Relaxed structures: Mg11CrSi12O36

A second Cr atom was put on Mg sites at different distances from the first, in Cr-doped MgSiO3. All runs used one cell of 60 atoms, in which the atoms and the lattice relaxed.

Mg11CrSi12O36 (Imm2), spin-polarized, relaxed in HSE06:
{"group": "Imm2", "cell": {"a": 8.039, "b": 13.33, "c": 9.116}, "sites": [["Cr", "2a", 0, 0, 0.0706], ["Mg", "2b", 0, 0.5, 0.0731], ["Mg", "4c", 0.1665, 0, 0.5731], ["Mg", "4c", 0.1669, 0.5, 0.573], ["Mg", "4d", 0, 0.2504, 0.5935], ["Mg", "8e", 0.1666, 0.2496, 0.0939], ["O", "2a", 0, 0, 0.4066], ["O", "2b", 0, 0.5, 0.4062], ["O", "4c", 0.1656, 0, 0.9045], ["O", "4c", 0.1666, 0.5, 0.9072], ["O", "4d", 0, 0.0973, 0.707], ["O", "4d", 0, 0.1562, 0.9552], ["O", "4d", 0, 0.25, 0.2609], ["O", "4d", 0, 0.3475, 0.9592], ["O", "4d", 0, 0.403, 0.7084], ["O", "8e", 0.1666, 0.4028, 0.2079], ["O", "8e", 0.1668, 0.1532, 0.4598], ["O", "8e", 0.1668, 0.2503, 0.7599], ["O", "8e", 0.1671, 0.3475, 0.4586], ["O", "8e", 0.1685, 0.0979, 0.2101], ["Si", "4d", 0, 0.125, 0.3341], ["Si", "4d", 0, 0.3751, 0.3333], ["Si", "8e", 0.1663, 0.3751, 0.8342], ["Si", "8e", 0.1665, 0.1264, 0.8319]]}

Mg11CrSi12O36 (Imm2), spin-polarized, relaxed in PBEsol:
{"group": "Imm2", "cell": {"a": 8.074, "b": 13.377, "c": 9.14}, "sites": [["Cr", "2a", 0, 0, 0.0695], ["Mg", "2b", 0, 0.5, 0.0735], ["Mg", "4c", 0.1665, 0, 0.5734], ["Mg", "4c", 0.1677, 0.5, 0.5739], ["Mg", "4d", 0, 0.2502, 0.5928], ["Mg", "8e", 0.1666, 0.2494, 0.0936], ["O", "2a", 0, 0, 0.4066], ["O", "2b", 0, 0.5, 0.4067], ["O", "4c", 0.1644, 0, 0.9054], ["O", "4c", 0.1666, 0.5, 0.9072], ["O", "4d", 0, 0.0974, 0.7062], ["O", "4d", 0, 0.1563, 0.956], ["O", "4d", 0, 0.2501, 0.2608], ["O", "4d", 0, 0.3476, 0.9603], ["O", "4d", 0, 0.4029, 0.7076], ["O", "8e", 0.1668, 0.1531, 0.4605], ["O", "8e", 0.1668, 0.4029, 0.2074], ["O", "8e", 0.1668, 0.2503, 0.7597], ["O", "8e", 0.1673, 0.3475, 0.4595], ["O", "8e", 0.1683, 0.0979, 0.2089], ["Si", "4d", 0, 0.1246, 0.3334], ["Si", "4d", 0, 0.3751, 0.3335], ["Si", "8e", 0.1663, 0.3752, 0.8343], ["Si", "8e", 0.1664, 0.1267, 0.8319]]}

Mg11CrSi12O36 (Imm2), spin-polarized, relaxed in r2SCAN:
{"group": "Imm2", "cell": {"a": 8.054, "b": 13.353, "c": 9.124}, "sites": [["Cr", "2a", 0, 0, 0.0705], ["Mg", "2b", 0, 0.5, 0.0735], ["Mg", "4c", 0.1665, 0, 0.5735], ["Mg", "4c", 0.1672, 0.5, 0.5736], ["Mg", "4d", 0, 0.2504, 0.5929], ["Mg", "8e", 0.1666, 0.2494, 0.0935], ["O", "2a", 0, 0, 0.4067], ["O", "2b", 0, 0.5, 0.4065], ["O", "4c", 0.1655, 0, 0.9047], ["O", "4c", 0.1666, 0.5, 0.9074], ["O", "4d", 0, 0.0973, 0.7066], ["O", "4d", 0, 0.1562, 0.9554], ["O", "4d", 0, 0.2501, 0.2607], ["O", "4d", 0, 0.3475, 0.9596], ["O", "4d", 0, 0.403, 0.7081], ["O", "8e", 0.1666, 0.4029, 0.2077], ["O", "8e", 0.1668, 0.1532, 0.4601], ["O", "8e", 0.1668, 0.2502, 0.7597], ["O", "8e", 0.1672, 0.3474, 0.4589], ["O", "8e", 0.1686, 0.0979, 0.2098], ["Si", "4d", 0, 0.1249, 0.3339], ["Si", "4d", 0, 0.3751, 0.3334], ["Si", "8e", 0.1663, 0.3752, 0.8343], ["Si", "8e", 0.1665, 0.1265, 0.8318]]}

Mg5CrSi6O18 (Imm2), close pair, spin-polarized, relaxed in HSE06:
{"group": "Imm2", "cell": {"a": 8.042, "b": 13.371, "c": 9.146}, "sites": [["Cr", "4c", 0.1683, 0, 0.57], ["Mg", "2a", 0, 0, 0.0732], ["Mg", "2b", 0, 0.5, 0.0736], ["Mg", "4c", 0.1668, 0.5, 0.5732], ["Mg", "4d", 0, 0.2488, 0.594], ["Mg", "8e", 0.1667, 0.2507, 0.0936], ["O", "2a", 0, 0, 0.4039], ["O", "2b", 0, 0.5, 0.4084], ["O", "4c", 0.1667, 0, 0.9078], ["O", "4c", 0.1674, 0.5, 0.905], ["O", "4d", 0, 0.0985, 0.7125], ["O", "4d", 0, 0.1535, 0.9604], ["O", "4d", 0, 0.2504, 0.259], ["O", "4d", 0, 0.3476, 0.958], ["O", "4d", 0, 0.4029, 0.7084], ["O", "8e", 0.1649, 0.4022, 0.211], ["O", "8e", 0.1664, 0.1559, 0.4547], ["O", "8e", 0.1665, 0.2498, 0.7599], ["O", "8e", 0.1666, 0.3471, 0.4599], ["O", "8e", 0.1667, 0.0973, 0.2075], ["Si", "4d", 0, 0.1276, 0.3306], ["Si", "4d", 0, 0.3752, 0.3352], ["Si", "8e", 0.1668, 0.3735, 0.8318], ["Si", "8e", 0.1669, 0.1248, 0.8349]]}

Mg5CrSi6O18 (Imm2), close pair, spin-polarized, relaxed in PBEsol:
{"group": "Imm2", "cell": {"a": 8.072, "b": 13.425, "c": 9.165}, "sites": [["Cr", "4c", 0.1671, 0, 0.9016], ["Mg", "2a", 0, 0, 0.4068], ["Mg", "2b", 0, 0.5, 0.4086], ["Mg", "4c", 0.1668, 0.5, 0.9069], ["Mg", "4d", 0, 0.2484, 0.9271], ["Mg", "8e", 0.1667, 0.2508, 0.4261], ["O", "2a", 0, 0, 0.7396], ["O", "2b", 0, 0.5, 0.7418], ["O", "4c", 0.1667, 0, 0.2412], ["O", "4c", 0.1681, 0.5, 0.2395], ["O", "4d", 0, 0.0988, 0.0445], ["O", "4d", 0, 0.1534, 0.2944], ["O", "4d", 0, 0.2506, 0.5921], ["O", "4d", 0, 0.3476, 0.2923], ["O", "4d", 0, 0.4032, 0.0414], ["O", "8e", 0.1651, 0.4022, 0.5432], ["O", "8e", 0.1662, 0.1561, 0.7889], ["O", "8e", 0.1664, 0.097, 0.5406], ["O", "8e", 0.1666, 0.3473, 0.7942], ["O", "8e", 0.1666, 0.2499, 0.093], ["Si", "4d", 0, 0.1284, 0.664], ["Si", "4d", 0, 0.3753, 0.6687], ["Si", "8e", 0.1668, 0.3733, 0.1653], ["Si", "8e", 0.167, 0.1244, 0.1675]]}

Mg5CrSi6O18 (Imm2), close pair, spin-polarized, relaxed in r2SCAN:
{"group": "Imm2", "cell": {"a": 8.056, "b": 13.398, "c": 9.153}, "sites": [["Cr", "4c", 0.168, 0.5, 0.097], ["Mg", "2a", 0, 0, 0.592], ["Mg", "2b", 0, 0.5, 0.5931], ["Mg", "4c", 0.1668, 0, 0.0929], ["Mg", "4d", 0, 0.2516, 0.0731], ["Mg", "8e", 0.1667, 0.2492, 0.5736], ["O", "2a", 0, 0, 0.2579], ["O", "2b", 0, 0.5, 0.2629], ["O", "4c", 0.1668, 0.5, 0.7587], ["O", "4c", 0.1675, 0, 0.7611], ["O", "4d", 0, 0.097, 0.9583], ["O", "4d", 0, 0.1525, 0.7083], ["O", "4d", 0, 0.2496, 0.4079], ["O", "4d", 0, 0.3465, 0.7059], ["O", "4d", 0, 0.4014, 0.9545], ["O", "8e", 0.1648, 0.0978, 0.4559], ["O", "8e", 0.1663, 0.344, 0.2118], ["O", "8e", 0.1665, 0.2502, 0.907], ["O", "8e", 0.1666, 0.1529, 0.2064], ["O", "8e", 0.1668, 0.4028, 0.4595], ["Si", "4d", 0, 0.1248, 0.3313], ["Si", "4d", 0, 0.3722, 0.3363], ["Si", "8e", 0.1668, 0.1267, 0.8349], ["Si", "8e", 0.167, 0.3753, 0.8319]]}

Mg5CrSi6O18 (P-1), middle pair, spin-polarized, relaxed in HSE06:
{"group": "P-1", "cell": {"a": 8.039, "b": 9.005, "c": 9.081, "alpha": 95.36, "beta": 116.27, "gamma": 116.48}, "sites": [["Cr", "2i", 0.0708, 0.3701, 0.1045], ["Mg", "2i", 0.0723, 0.8636, 0.6154], ["Mg", "2i", 0.2602, 0.6386, 0.8821], ["Mg", "2i", 0.2603, 0.138, 0.3828], ["Mg", "2i", 0.4065, 0.8637, 0.6159], ["Mg", "2i", 0.4068, 0.3639, 0.1171], ["O", "2i", 0.0413, 0.4026, 0.3517], ["O", "2i", 0.0415, 0.0958, 0.6531], ["O", "2i", 0.0448, 0.9081, 0.8486], ["O", "2i", 0.047, 0.5987, 0.1635], ["O", "2i", 0.0709, 0.1984, 0.9463], ["O", "2i", 0.0746, 0.7004, 0.4494], ["O", "2i", 0.2597, 0.3007, 0.5519], ["O", "2i", 0.2615, 0.8035, 0.0546], ["O", "2i", 0.2903, 0.4031, 0.8453], ["O", "2i", 0.2918, 0.0993, 0.1521], ["O", "2i", 0.2923, 0.5987, 0.6531], ["O", "2i", 0.2934, 0.9061, 0.3479], ["O", "2i", 0.3737, 0.0947, 0.6534], ["O", "2i", 0.3748, 0.9018, 0.8486], ["O", "2i", 0.3776, 0.599, 0.1553], ["O", "2i", 0.379, 0.4024, 0.3501], ["O", "2i", 0.4073, 0.1995, 0.9482], ["O", "2i", 0.4078, 0.6998, 0.4489], ["Si", "1a", 0, 0, 0], ["Si", "1g", 0, 0.5, 0.5], ["Si", "2i", 0.002, 0.7511, 0.2546], ["Si", "2i", 0.3322, 0.2495, 0.7493], ["Si", "2i", 0.3322, 0.4992, 0.4987], ["Si", "2i", 0.3333, 0.002, 0.9993], ["Si", "2i", 0.3376, 0.7527, 0.2551]]}

Mg5CrSi6O18 (P-1), middle pair, spin-polarized, relaxed in PBEsol:
{"group": "P-1", "cell": {"a": 8.07, "b": 9.03, "c": 9.116, "alpha": 60.7, "beta": 63.73, "gamma": 63.5}, "sites": [["Cr", "2i", 0.4677, 0.1299, 0.6023], ["Mg", "2i", 0.0434, 0.3637, 0.8839], ["Mg", "2i", 0.1231, 0.1376, 0.6186], ["Mg", "2i", 0.2116, 0.8648, 0.3809], ["Mg", "2i", 0.2905, 0.6358, 0.1166], ["Mg", "2i", 0.3777, 0.3621, 0.8824], ["O", "2i", 0.0262, 0.5987, 0.348], ["O", "2i", 0.0407, 0.7003, 0.5514], ["O", "2i", 0.0551, 0.9041, 0.6539], ["O", "2i", 0.112, 0.5948, 0.8474], ["O", "2i", 0.1255, 0.7994, 0.9494], ["O", "2i", 0.1396, 0.9003, 0.1535], ["O", "2i", 0.1892, 0.0989, 0.8507], ["O", "2i", 0.2076, 0.1996, 0.0519], ["O", "2i", 0.2202, 0.4058, 0.1531], ["O", "2i", 0.2782, 0.0975, 0.3461], ["O", "2i", 0.2942, 0.3026, 0.4461], ["O", "2i", 0.304, 0.4078, 0.6521], ["O", "2i", 0.3603, 0.6002, 0.3473], ["O", "2i", 0.3763, 0.6996, 0.553], ["O", "2i", 0.3837, 0.9032, 0.6625], ["O", "2i", 0.4455, 0.5933, 0.8484], ["O", "2i", 0.459, 0.8, 0.9488], ["O", "2i", 0.4712, 0.9013, 0.1506], ["Si", "1a", 0, 0, 0], ["Si", "1h", 0.5, 0.5, 0.5], ["Si", "2i", 0.0827, 0.2503, 0.2495], ["Si", "2i", 0.1659, 0.5023, 0.5009], ["Si", "2i", 0.2469, 0.7492, 0.7551], ["Si", "2i", 0.334, 0.0013, 0.9974], ["Si", "2i", 0.4179, 0.2516, 0.2449]]}

Mg5CrSi6O18 (P-1), middle pair, spin-polarized, relaxed in r2SCAN:
{"group": "P-1", "cell": {"a": 8.054, "b": 9.022, "c": 9.09, "alpha": 95.4, "beta": 116.29, "gamma": 116.45}, "sites": [["Cr", "2i", 0.0708, 0.3691, 0.1053], ["Mg", "2i", 0.0728, 0.864, 0.6161], ["Mg", "2i", 0.2594, 0.6374, 0.8824], ["Mg", "2i", 0.26, 0.1373, 0.3827], ["Mg", "2i", 0.407, 0.8642, 0.6165], ["Mg", "2i", 0.4073, 0.3648, 0.1177], ["O", "2i", 0.0409, 0.4024, 0.3511], ["O", "2i", 0.0411, 0.0956, 0.6529], ["O", "2i", 0.0446, 0.9083, 0.8482], ["O", "2i", 0.0466, 0.5986, 0.163], ["O", "2i", 0.071, 0.1986, 0.9468], ["O", "2i", 0.0749, 0.7005, 0.4498], ["O", "2i", 0.2593, 0.3005, 0.5515], ["O", "2i", 0.2615, 0.8036, 0.0546], ["O", "2i", 0.2904, 0.4033, 0.8457], ["O", "2i", 0.2921, 0.0994, 0.1527], ["O", "2i", 0.2926, 0.5988, 0.6535], ["O", "2i", 0.2937, 0.9064, 0.3483], ["O", "2i", 0.3734, 0.0945, 0.653], ["O", "2i", 0.3744, 0.9017, 0.8481], ["O", "2i", 0.3776, 0.599, 0.1547], ["O", "2i", 0.3787, 0.4023, 0.3496], ["O", "2i", 0.4075, 0.1997, 0.9485], ["O", "2i", 0.4079, 0.6998, 0.449], ["Si", "1a", 0, 0, 0], ["Si", "1g", 0, 0.5, 0.5], ["Si", "2i", 0.0022, 0.7509, 0.255], ["Si", "2i", 0.332, 0.2494, 0.7493], ["Si", "2i", 0.332, 0.4991, 0.4985], ["Si", "2i", 0.3336, 0.0024, 0.9994], ["Si", "2i", 0.3374, 0.7523, 0.2551]]}

Mg5CrSi6O18 (Ima2), far pair, spin-polarized, relaxed in HSE06:
{"group": "Ima2", "cell": {"a": 13.369, "b": 8.041, "c": 9.147}, "sites": [["Cr", "4b", 0.25, 0.6666, 0.6376], ["Mg", "4a", 0, 0, 0.1143], ["Mg", "4b", 0.25, 0.1665, 0.1352], ["Mg", "4b", 0.25, 0.5005, 0.1351], ["Mg", "8c", 0, 0.6667, 0.1147], ["O", "4a", 0, 0, 0.4493], ["O", "4b", 0.25, 0.1666, 0.8009], ["O", "4b", 0.25, 0.5009, 0.8026], ["O", "4b", 0.25, 0.6677, 0.3032], ["O", "8c", 0.0003, 0.1665, 0.9483], ["O", "8c", 0.0934, 0.6665, 0.7524], ["O", "8c", 0.0971, 0.5004, 0.2491], ["O", "8c", 0.0978, 0.1662, 0.2497], ["O", "8c", 0.1519, 0.6648, 0.9988], ["O", "8c", 0.1521, 0.0018, 0.9979], ["O", "8c", 0.153, 0.1667, 0.4996], ["Si", "8c", 0.1236, 0.6669, 0.3757], ["Si", "8c", 0.1237, 0.0002, 0.3756], ["Si", "8c", 0.1252, 0.167, 0.8742]]}

Mg5CrSi6O18 (Ima2), far pair, spin-polarized, relaxed in PBEsol:
{"group": "Ima2", "cell": {"a": 13.417, "b": 8.071, "c": 9.166}, "sites": [["Cr", "4b", 0.25, 0.1669, 0.8885], ["Mg", "4a", 0, 0, 0.8646], ["Mg", "4b", 0.25, 0.0012, 0.3843], ["Mg", "4b", 0.25, 0.6656, 0.3842], ["Mg", "8c", 0.0004, 0.1668, 0.3655], ["O", "4a", 0, 0, 0.1996], ["O", "4b", 0.25, 0.0022, 0.0517], ["O", "4b", 0.25, 0.1691, 0.5524], ["O", "4b", 0.25, 0.6667, 0.0504], ["O", "8c", 0.0004, 0.6666, 0.1985], ["O", "8c", 0.0934, 0.1665, 0.0018], ["O", "8c", 0.0972, 0.0005, 0.4983], ["O", "8c", 0.0979, 0.6661, 0.4986], ["O", "8c", 0.1519, 0.165, 0.25], ["O", "8c", 0.1523, 0.5015, 0.2487], ["O", "8c", 0.1531, 0.6666, 0.75], ["Si", "8c", 0.1235, 0.5001, 0.6255], ["Si", "8c", 0.1236, 0.167, 0.6263], ["Si", "8c", 0.1253, 0.667, 0.1239]]}

Mg5CrSi6O18 (Ima2), far pair, spin-polarized, relaxed in r2SCAN:
{"group": "Ima2", "cell": {"a": 13.394, "b": 8.055, "c": 9.154}, "sites": [["Cr", "4b", 0.25, 0.6666, 0.8624], ["Mg", "4a", 0, 0, 0.3853], ["Mg", "4b", 0.25, 0.1662, 0.3655], ["Mg", "4b", 0.25, 0.5008, 0.3655], ["Mg", "8c", 0.0002, 0.6667, 0.3847], ["O", "4a", 0, 0, 0.0505], ["O", "4b", 0.25, 0.1667, 0.6995], ["O", "4b", 0.25, 0.5011, 0.6977], ["O", "4b", 0.25, 0.6679, 0.1969], ["O", "8c", 0.0003, 0.1666, 0.5515], ["O", "8c", 0.0934, 0.6665, 0.7478], ["O", "8c", 0.097, 0.5004, 0.2512], ["O", "8c", 0.0977, 0.1662, 0.2507], ["O", "8c", 0.1519, 0.6647, 0.5008], ["O", "8c", 0.1522, 0.0019, 0.5019], ["O", "8c", 0.1531, 0.1667, 0.0003], ["Si", "8c", 0.1235, 0.6669, 0.1241], ["Si", "8c", 0.1236, 0.0002, 0.1244], ["Si", "8c", 0.1253, 0.167, 0.626]]}
